Relaxed structures: Rb3LaCl6

In Rb3LaCl6, every La atom was replaced by Y or Lu. Each began in the structure of Rb3LaCl6, and the atoms and the lattice relaxed within its symmetry.

Rb3LaCl6 (R-3), relaxed in optPBE-vdW (VASP):
{"group": "R-3", "cell": {"a": 8.27, "c": 19.134}, "sites": [["Cl", "18f", 0.0381, 0.292, 0.5854], ["La", "3b", 0, 0, 0.5], ["Rb", "3a", 0, 0, 0], ["Rb", "6c", 0, 0, 0.2712]]}

Rb3LaCl6 (R-3), relaxed in LDA (GPAW):
{"group": "R-3", "cell": {"a": 7.989, "c": 18.734}, "sites": [["Cl", "18f", 0.0332, 0.2888, 0.5882], ["La", "3b", 0, 0, 0.5], ["Rb", "3a", 0, 0, 0], ["Rb", "6c", 0, 0, 0.2785]]}

Rb3LaCl6 (R-3), relaxed in r2SCAN+D3(BJ)-ATM (our DFT code):
{"group": "R-3", "cell": {"a": 8.209, "c": 19.193}, "sites": [["Cl", "18f", 0.036, 0.2892, 0.5864], ["La", "3b", 0, 0, 0.5], ["Rb", "3a", 0, 0, 0], ["Rb", "6c", 0, 0, 0.2759]]}

Rb3LaCl6 (R-3), relaxed in HISS (our DFT code):
{"group": "R-3", "cell": {"a": 8.198, "c": 19.862}, "sites": [["Cl", "18f", 0.0332, 0.2861, 0.5851], ["La", "3b", 0, 0, 0.5], ["Rb", "3a", 0, 0, 0], ["Rb", "6c", 0, 0, 0.2826]]}

Rb3LaCl6 (R-3), relaxed in WC (SIESTA):
{"group": "R-3", "cell": {"a": 8.163, "c": 19.273}, "sites": [["Cl", "18f", 0.0347, 0.2869, 0.5871], ["La", "3b", 0, 0, 0.5], ["Rb", "3a", 0, 0, 0], ["Rb", "6c", 0, 0, 0.2782]]}

Rb3YCl6 (R-3), relaxed in LDA (GPAW):
{"group": "R-3", "cell": {"a": 7.889, "c": 17.758}, "sites": [["Cl", "18f", 0.038, 0.2834, 0.5852], ["Rb", "3a", 0, 0, 0], ["Rb", "6c", 0, 0, 0.2694], ["Y", "3b", 0, 0, 0.5]]}

Rb3YCl6 (R-3), relaxed in r2SCAN+D3(BJ)-ATM (our DFT code):
{"group": "R-3", "cell": {"a": 8.089, "c": 18.346}, "sites": [["Cl", "18f", 0.0417, 0.2837, 0.5835], ["Rb", "3a", 0, 0, 0], ["Rb", "6c", 0, 0, 0.2681], ["Y", "3b", 0, 0, 0.5]]}

Rb3YCl6 (R-3), relaxed in HISS (our DFT code):
{"group": "R-3", "cell": {"a": 8.093, "c": 18.92}, "sites": [["Cl", "18f", 0.0391, 0.281, 0.582], ["Rb", "3a", 0, 0, 0], ["Rb", "6c", 0, 0, 0.2751], ["Y", "3b", 0, 0, 0.5]]}

Rb3LuCl6 (R-3), relaxed in PBEsol (our DFT code):
{"group": "R-3", "cell": {"a": 7.986, "c": 18.364}, "sites": [["Cl", "18f", 0.0412, 0.2799, 0.5818], ["Lu", "3b", 0, 0, 0.5], ["Rb", "3a", 0, 0, 0], ["Rb", "6c", 0, 0, 0.2726]]}

Rb3LuCl6 (R-3), relaxed in optPBE-vdW (VASP):
{"group": "R-3", "cell": {"a": 8.091, "c": 18.243}, "sites": [["Cl", "18f", 0.0456, 0.2838, 0.582], ["Lu", "3b", 0, 0, 0.5], ["Rb", "3a", 0, 0, 0], ["Rb", "6c", 0, 0, 0.2625]]}

Rb3LuCl6 (R-3), relaxed in LDA (GPAW):
{"group": "R-3", "cell": {"a": 7.846, "c": 17.51}, "sites": [["Cl", "18f", 0.0402, 0.2817, 0.5843], ["Lu", "3b", 0, 0, 0.5], ["Rb", "3a", 0, 0, 0], ["Rb", "6c", 0, 0, 0.2671]]}

Rb3LuCl6 (R-3), relaxed in r2SCAN+D3(BJ)-ATM (our DFT code):
{"group": "R-3", "cell": {"a": 8.035, "c": 18.117}, "sites": [["Cl", "18f", 0.044, 0.2816, 0.5825], ["Lu", "3b", 0, 0, 0.5], ["Rb", "3a", 0, 0, 0], ["Rb", "6c", 0, 0, 0.266]]}

Rb3LuCl6 (R-3), relaxed in HISS (our DFT code):
{"group": "R-3", "cell": {"a": 8.054, "c": 18.695}, "sites": [["Cl", "18f", 0.041, 0.2793, 0.5811], ["Lu", "3b", 0, 0, 0.5], ["Rb", "3a", 0, 0, 0], ["Rb", "6c", 0, 0, 0.2732]]}

Rb3LuCl6 (R-3), relaxed in WC (SIESTA):
{"group": "R-3", "cell": {"a": 8.013, "c": 18.201}, "sites": [["Cl", "18f", 0.0412, 0.2793, 0.5827], ["Lu", "3b", 0, 0, 0.5], ["Rb", "3a", 0, 0, 0], ["Rb", "6c", 0, 0, 0.2706]]}

Rb3YCl6 (R-3), held on the lattice of Rb3LaCl6, relaxed in HSE06 (our DFT code):
{"group": "R-3", "cell": {"a": 8.241, "c": 19.921}, "sites": [["Cl", "18f", 0.0357, 0.2751, 0.58], ["Rb", "3a", 0, 0, 0], ["Rb", "6c", 0, 0, 0.2822], ["Y", "3b", 0, 0, 0.5]]}

Rb3YCl6 (R-3), held on the lattice of Rb3LaCl6, relaxed in PBEsol (our DFT code):
{"group": "R-3", "cell": {"a": 8.13, "c": 19.501}, "sites": [["Cl", "18f", 0.0357, 0.2765, 0.5811], ["Rb", "3a", 0, 0, 0], ["Rb", "6c", 0, 0, 0.2825], ["Y", "3b", 0, 0, 0.5]]}

Rb3YCl6 (R-3), held on the lattice of Rb3LaCl6, relaxed in r2SCAN (our DFT code):
{"group": "R-3", "cell": {"a": 8.235, "c": 19.532}, "sites": [["Cl", "18f", 0.0383, 0.2771, 0.5812], ["Rb", "3a", 0, 0, 0], ["Rb", "6c", 0, 0, 0.2796], ["Y", "3b", 0, 0, 0.5]]}

Rb3YCl6 (R-3), held on the lattice of Rb3LaCl6, relaxed in LDA (GPAW):
{"group": "R-3", "cell": {"a": 7.989, "c": 18.737}, "sites": [["Cl", "18f", 0.0359, 0.2788, 0.5831], ["Rb", "3a", 0, 0, 0], ["Rb", "6c", 0, 0, 0.2795], ["Y", "3b", 0, 0, 0.5]]}

Rb3YCl6 (R-3), held on the lattice of Rb3LaCl6, relaxed in r2SCAN+D3(BJ)-ATM (our DFT code):
{"group": "R-3", "cell": {"a": 8.209, "c": 19.195}, "sites": [["Cl", "18f", 0.0393, 0.2787, 0.5819], ["Rb", "3a", 0, 0, 0], ["Rb", "6c", 0, 0, 0.2766], ["Y", "3b", 0, 0, 0.5]]}

Rb3YCl6 (R-3), held on the lattice of Rb3LaCl6, relaxed in HISS (our DFT code):
{"group": "R-3", "cell": {"a": 8.197, "c": 19.862}, "sites": [["Cl", "18f", 0.0349, 0.2751, 0.5803], ["Rb", "3a", 0, 0, 0], ["Rb", "6c", 0, 0, 0.283], ["Y", "3b", 0, 0, 0.5]]}
